Computed properties of TlGa3Al3Sb7 (R3m)

TlGa3Al3Sb7 was modelled from InGa3Al3Sb7 (R3m; itself made from AlSb by substitution) by replacing In by Tl.

The geometry is from r2SCAN (VASP, 520 eV cutoff) under symmetry constraints. Single-point runs followed with the hybrid HSE06 (VASP). Values from PBEsol (VASP) and the machine-learned potential PET-OMat-S+D3(BJ) follow a separate relaxation.

Computing times, on virtual CPUs of a shared Intel Xeon server
Method | k-points | One run
r2SCAN (VASP) | 6×6×6 | 3.9 min on 12 CPUs
PBEsol (VASP) | 6×6×6 | 3.1 min on 6 CPUs
HSE06 (VASP) | 4×4×4 | 44 min on 16 CPUs
PET-OMat-S+D3(BJ) | n/a | under 1 s on 1 CPU
One run is the wall time to compute the 14-atom cell from scratch, at fixed geometry with those k-points, plus any analysis of its bands, orbitals and charges, which differs between methods. Semilocal runs correct the energies, forces and stresses of HSE06 (VASP) for a coarse k-mesh, and a single run's time leaves them out.

Spin-orbit coupling is left out of the properties listed below, though the crystal holds Sb and Tl. The HSE06 k-mesh is coarse, which can put its gap about 0.1 eV off.

The crystal is trigonal, R3m (No. 160, hexagonal axes), with a = 4.408 Å, c = 75.626 Å. Its sites are Al 3a (0, 0, 0.9986), 3a (0, 0, 0.7124), 3a (0, 0, 0.2850); Ga 3a (0, 0, 0.1453), 3a (0, 0, 0.8585), 3a (0, 0, 0.5716); Tl 3a (0, 0, 0.4283); Sb 3a (0, 0, 0.6769), 3a (0, 0, 0.3904), 3a (0, 0, 0.1103), 3a (0, 0, 0.8233), 3a (0, 0, 0.5365), 3a (0, 0, 0.2496), 3a (0, 0, 0.9632). Al has 4 Sb at 2.68 to 2.69 Å; Tl has 4 Sb at 2.80 to 2.87 Å; Ga has 4 Sb at 2.65 to 2.69 Å.

Property | r2SCAN | HSE06 | PBEsol | PET-OMat-S+D3(BJ)
Band gap (eV) | 0.00 | 0.23 | 0.00 | n/a
Formation energy (eV/atom) | −0.175 | n/a | −0.054 | −0.015
Volume per atom (Å³) | 30.30 | n/a | 30.02 | 30.05
Bulk modulus (GPa) | n/a | n/a | n/a | 49

It has no band gap in r2SCAN.

At 0 K, PET-OMat-S+D3(BJ) finds a vibration that is very soft or unstable.